Relaxed structures: In4Al2P5As

In In4Al2P5As, one P atom in 15 (site 3 of 5) was replaced by N, Si or S. All runs used one cell of 36 atoms, in which the atoms and the lattice relaxed.

In4Al2P5As (Cm), relaxed in r2SCAN:
{"group": "Cm", "cell": {"a": 17.866, "b": 4.095, "c": 8.188, "beta": 103.21}, "sites": [["Al", "2a", 0.1697, 0.5, 0.3309], ["Al", "2a", 0.4992, 0.5, 0.9986], ["As", "2a", 0.089, 0, 0.2802], ["In", "2a", 0.0018, 0, 0.4997], ["In", "2a", 0.1631, 0.5, 0.8373], ["In", "2a", 0.3321, 0, 0.6682], ["In", "2a", 0.3345, 0, 0.1652], ["P", "2a", 0.0774, 0, 0.8018], ["P", "2a", 0.2438, 0.5, 0.6149], ["P", "2a", 0.2484, 0.5, 0.1325], ["P", "2a", 0.4169, 0, 0.4591], ["P", "2a", 0.424, 0, 0.9616]]}

In4Al2P5As (Cm), relaxed in PBEsol:
{"group": "Cm", "cell": {"a": 17.794, "b": 4.082, "c": 8.156, "beta": 103.18}, "sites": [["Al", "2a", 0.17, 0.5, 0.3314], ["Al", "2a", 0.4989, 0.5, 0.9983], ["As", "2a", 0.0889, 0, 0.2801], ["In", "2a", 0.0017, 0, 0.4996], ["In", "2a", 0.1631, 0.5, 0.8375], ["In", "2a", 0.332, 0, 0.6682], ["In", "2a", 0.3346, 0, 0.1651], ["P", "2a", 0.0776, 0, 0.8014], ["P", "2a", 0.244, 0.5, 0.6159], ["P", "2a", 0.2486, 0.5, 0.1323], ["P", "2a", 0.4169, 0, 0.4591], ["P", "2a", 0.4237, 0, 0.9611]]}

In4Al2P5As (Cm), relaxed in r2SCAN+D3(BJ)-ATM:
{"group": "Cm", "cell": {"a": 17.802, "b": 4.08, "c": 8.159, "beta": 103.21}, "sites": [["Al", "2a", 0.1697, 0.5, 0.3309], ["Al", "2a", 0.4992, 0.5, 0.9987], ["As", "2a", 0.089, 0, 0.28], ["In", "2a", 0.0019, 0, 0.4996], ["In", "2a", 0.1631, 0.5, 0.8373], ["In", "2a", 0.3321, 0, 0.6684], ["In", "2a", 0.3345, 0, 0.1651], ["P", "2a", 0.0774, 0, 0.8018], ["P", "2a", 0.2438, 0.5, 0.6149], ["P", "2a", 0.2484, 0.5, 0.1325], ["P", "2a", 0.4169, 0, 0.4592], ["P", "2a", 0.424, 0, 0.9616]]}

N substituting for P (site 3 of 5) in In4Al2P5As (Cm), 1 in 15, relaxed in r2SCAN:
36
Lattice="1.8454 4.0622 -7.8896 -8.8316 -2.0354 -0.0178 -1.8358 8.1086 7.8837" pbc="T T T"
Al 1.575 4.065 -7.636
N 0.144 4.062 -6.378
In -4.623 4.067 -5.292
P -3.095 2.068 -4.892
P -3.078 6.044 -4.895
In 0.797 4.062 -4.232
P -6.547 3.999 -3.672
Al -2.39 2.017 -2.625
Al -2.379 6.081 -2.623
As -1.026 4.05 -2.292
As -1.048 8.117 -2.201
In -5.697 -0.004 -1.331
In -5.602 4.004 -1.322
In -5.625 8.163 -1.251
P -4.173 6.083 -1.075
P -4.125 1.966 -1.017
Al -8.808 2.012 -0.042
Al -8.815 6.087 0.02
P -7.648 -0.056 0.319
P -7.561 4.044 0.291
P -7.636 8.161 0.329
In -3.003 1.812 1.276
In -3.175 6.075 1.253
In -3.004 10.36 1.283
P -1.727 4.005 1.537
P -1.747 8.157 1.582
In -6.414 4.023 2.586
In -6.424 8.128 2.584
P -4.993 6.08 3.034
In -0.933 4.061 3.947
In -0.941 8.105 3.986
P -8.384 8.158 4.185
P -8.31 4.048 4.267
Al -4.224 6.096 5.283
As -2.899 8.111 5.759
P -5.97 6.134 6.875

N substituting for P (site 3 of 5) in In4Al2P5As (Cm), 1 in 15, relaxed in r2SCAN+D3(BJ)-ATM:
36
Lattice="1.8373 4.0472 -7.8597 -8.806 -2.0272 -0.0205 -1.83 8.0849 7.8565" pbc="T T T"
Al 1.568 4.05 -7.607
N 0.14 4.047 -6.353
In -4.612 4.053 -5.272
P -3.086 2.06 -4.875
P -3.07 6.025 -4.877
In 0.791 4.048 -4.215
P -6.531 3.986 -3.66
Al -2.385 2.011 -2.614
Al -2.375 6.061 -2.611
As -1.026 4.037 -2.28
As -1.05 8.091 -2.19
In -5.683 -0.004 -1.329
In -5.586 3.991 -1.318
In -5.611 8.139 -1.245
P -4.165 6.065 -1.072
P -4.115 1.96 -1.013
Al -8.782 2.008 -0.045
Al -8.791 6.069 0.018
P -7.628 -0.056 0.317
P -7.541 4.033 0.29
P -7.618 8.138 0.327
In -3.165 6.057 1.247
In -2.992 1.808 1.27
In -2.996 10.327 1.278
P -1.72 3.993 1.531
P -1.741 8.132 1.577
In -6.394 4.011 2.576
In -6.404 8.104 2.574
P -4.977 6.063 3.023
In -0.931 4.05 3.934
In -0.939 8.08 3.973
P -8.284 4.038 4.25
P -8.36 8.136 4.167
Al -4.212 6.078 5.264
As -2.891 8.087 5.741
P -5.952 6.118 6.851

Si substituting for P (site 3 of 5) in In4Al2P5As (Cm), 1 in 15, relaxed in r2SCAN:
36
Lattice="1.9066 4.087 -7.9842 -8.9557 -2.0546 0.018 -1.8998 8.2111 8.0048" pbc="T T T"
Si 0.171 4.081 -6.424
In -4.678 4.083 -5.313
P -3.215 2.023 -4.894
P -3.219 6.152 -4.882
In 0.889 4.104 -3.973
In 0.923 8.189 -3.976
P -6.589 4.083 -3.634
Al -2.409 2.045 -2.631
Al -2.41 6.14 -2.624
As -1.064 4.093 -2.207
As -1.054 8.191 -2.23
In -5.647 0.008 -1.301
In -5.675 4.097 -1.283
In -5.659 8.181 -1.304
P -4.185 2.059 -1.04
P -4.182 6.137 -1.034
Al -8.946 2.04 0.05
Al -8.943 6.146 0.035
P -7.631 0.01 0.309
P -7.666 4.095 0.33
P -7.63 8.175 0.318
In -3.236 6.15 1.332
In -3.237 10.268 1.345
In -3.238 2.037 1.355
P -1.77 4.103 1.6
P -1.768 8.196 1.58
In -6.597 4.11 2.679
In -6.598 8.198 2.681
P -5.103 6.152 3.1
In -0.99 8.216 3.989
P -8.508 4.108 4.341
P -8.501 8.205 4.359
Al -4.31 6.158 5.367
As -2.947 8.207 5.743
P -6.1 6.146 6.942
Al -10.785 6.157 7.994

Si substituting for P (site 3 of 5) in In4Al2P5As (Cm), 1 in 15, relaxed in PBEsol:
36
Lattice="1.8975 4.0755 -7.9555 -8.9192 -2.0458 0.0179 -1.8929 8.1794 7.9712" pbc="T T T"
Si 0.171 4.071 -6.398
In -4.661 4.071 -5.294
P -3.204 2.018 -4.884
P -3.209 6.133 -4.876
In 0.886 4.086 -3.959
In 0.918 8.16 -3.965
P -6.565 4.07 -3.625
Al -2.404 2.04 -2.625
Al -2.404 6.118 -2.622
As -1.058 4.08 -2.199
As -1.051 8.163 -2.225
In -5.622 0.009 -1.295
In -5.657 4.086 -1.281
In -5.637 8.152 -1.303
P -4.174 2.057 -1.035
P -4.17 6.116 -1.032
Al -8.904 6.127 0.034
Al -8.906 2.034 0.053
P -7.594 0.012 0.31
P -7.633 4.083 0.33
P -7.595 8.148 0.315
In -3.227 2.027 1.343
In -3.224 6.128 1.324
In -3.226 10.232 1.337
P -1.769 4.087 1.595
P -1.766 8.169 1.573
In -6.57 4.096 2.667
In -6.574 8.169 2.667
P -5.086 6.131 3.079
In -0.986 8.186 3.97
P -8.474 4.093 4.322
P -8.465 8.175 4.342
Al -4.296 6.136 5.342
As -2.935 8.177 5.719
P -6.078 6.122 6.919
Al -10.734 6.135 7.962

Si substituting for P (site 3 of 5) in In4Al2P5As (Cm), 1 in 15, relaxed in r2SCAN+D3(BJ)-ATM:
36
Lattice="1.9022 4.0733 -7.9566 -8.9256 -2.0468 0.0207 -1.8954 8.1777 7.9742" pbc="T T T"
Si 0.175 4.067 -6.403
In -4.661 4.068 -5.294
P -3.203 2.016 -4.876
P -3.206 6.129 -4.865
In 0.884 4.088 -3.958
In 0.919 8.158 -3.961
P -6.566 4.068 -3.622
Al -2.4 2.038 -2.621
Al -2.4 6.116 -2.615
As -1.06 4.078 -2.198
As -1.051 8.16 -2.222
In -5.628 0.009 -1.295
In -5.657 4.082 -1.276
In -5.64 8.149 -1.299
P -4.17 2.051 -1.035
P -4.168 6.113 -1.031
Al -8.912 6.123 0.035
Al -8.914 2.032 0.052
P -7.604 0.011 0.309
P -7.642 4.08 0.33
P -7.604 8.143 0.315
In -3.227 6.126 1.328
In -3.229 10.229 1.34
In -3.229 2.028 1.351
P -1.763 4.087 1.594
P -1.762 8.165 1.571
In -6.575 4.094 2.669
In -6.577 8.165 2.669
P -5.086 6.128 3.088
In -0.99 8.183 3.973
P -8.48 4.091 4.326
P -8.473 8.173 4.342
Al -4.296 6.133 5.348
As -2.94 8.174 5.721
P -6.08 6.121 6.917
Al -10.748 6.132 7.965

S substituting for P (site 3 of 5) in In4Al2P5As (Cm), 1 in 15, relaxed in r2SCAN:
36
Lattice="1.8969 4.101 -7.9782 -8.9516 -2.0551 0.0115 -1.8833 8.1704 7.9651" pbc="T T T"
S 0.156 4.102 -6.416
In -4.677 4.087 -5.34
P -3.194 2.053 -4.891
P -3.194 6.122 -4.898
In -8.004 2.049 -3.882
P -6.581 4.1 -3.676
Al -2.411 2.032 -2.632
Al -2.415 6.146 -2.634
As -1.082 4.088 -2.238
As -1.055 8.178 -2.234
In -5.7 -0.005 -1.312
In -5.667 4.091 -1.314
In -5.67 8.185 -1.31
P -4.192 2.026 -1.069
P -4.189 6.137 -1.063
Al -8.922 2.037 0.007
Al -8.918 6.121 0.011
Al -8.912 10.209 -0.003
P -7.684 -0.022 0.315
P -7.654 4.075 0.304
P -7.665 8.175 0.313
In -3.281 2.132 1.287
In -3.219 6.137 1.289
In -3.269 10.144 1.276
P -1.726 4.091 1.572
P -1.724 8.179 1.578
In -6.564 4.082 2.64
In -6.545 8.163 2.634
P -5.076 6.12 3.067
In -0.98 4.103 4
In -0.973 8.169 4.003
P -8.465 4.08 4.315
P -8.469 8.162 4.285
Al -4.298 6.116 5.327
As -2.956 8.162 5.749
P -6.076 6.139 6.898

S substituting for P (site 3 of 5) in In4Al2P5As (Cm), 1 in 15, relaxed in PBEsol:
36
Lattice="1.8808 4.0867 -7.9431 -8.9115 -2.046 0.0039 -1.8718 8.1505 7.9334" pbc="T T T"
S 0.14 4.088 -6.381
In -4.66 4.076 -5.323
P -3.187 2.049 -4.882
P -3.19 6.106 -4.886
In -7.972 2.045 -3.876
P -6.555 4.093 -3.664
Al -2.407 2.026 -2.627
Al -2.413 6.13 -2.628
As -1.083 4.078 -2.229
As -1.055 8.156 -2.222
In -5.681 -0.004 -1.31
In -5.645 4.078 -1.311
In -5.65 8.165 -1.303
P -4.182 2.02 -1.063
P -4.181 6.122 -1.056
Al -8.877 2.036 -0.001
Al -8.874 6.107 0.008
Al -8.874 10.183 -0.004
P -7.649 -0.017 0.312
P -7.618 4.067 0.301
P -7.631 8.155 0.314
In -3.261 2.125 1.279
In -3.203 6.12 1.279
In -3.25 10.118 1.267
P -1.719 4.083 1.569
P -1.719 8.155 1.578
In -6.532 4.073 2.622
In -6.511 8.144 2.619
P -5.055 6.105 3.043
In -0.972 4.094 3.985
In -0.966 8.148 3.992
P -8.423 4.074 4.293
P -8.429 8.144 4.262
Al -4.28 6.101 5.298
As -2.943 8.141 5.726
P -6.053 6.128 6.869

S substituting for P (site 3 of 5) in In4Al2P5As (Cm), 1 in 15, relaxed in r2SCAN+D3(BJ)-ATM:
36
Lattice="1.8933 4.0882 -7.9486 -8.9211 -2.0497 0.0141 -1.8759 8.1345 7.9311" pbc="T T T"
S 0.157 4.088 -6.39
In -4.658 4.072 -5.32
P -3.181 2.046 -4.873
P -3.178 6.098 -4.882
In -7.977 2.04 -3.866
P -6.556 4.083 -3.663
Al -2.401 2.025 -2.623
Al -2.404 6.122 -2.627
As -1.077 4.072 -2.23
As -1.049 8.146 -2.227
In -5.682 -0.005 -1.306
In -5.647 4.073 -1.308
In -5.648 8.153 -1.303
P -4.177 2.016 -1.066
P -4.173 6.112 -1.062
Al -8.89 2.026 0.008
Al -8.884 6.094 0.012
Al -8.878 10.166 -0.003
P -7.658 -0.024 0.315
P -7.626 4.056 0.303
P -7.636 8.14 0.311
In -3.269 2.122 1.281
In -3.206 6.111 1.282
In -3.255 10.104 1.268
P -1.718 4.073 1.565
P -1.715 8.146 1.57
In -6.54 4.063 2.629
In -6.519 8.128 2.622
P -5.055 6.092 3.052
In -0.977 4.086 3.985
In -0.97 8.134 3.987
P -8.434 4.059 4.299
P -8.438 8.124 4.265
Al -4.281 6.088 5.304
As -2.945 8.126 5.726
P -6.054 6.111 6.869
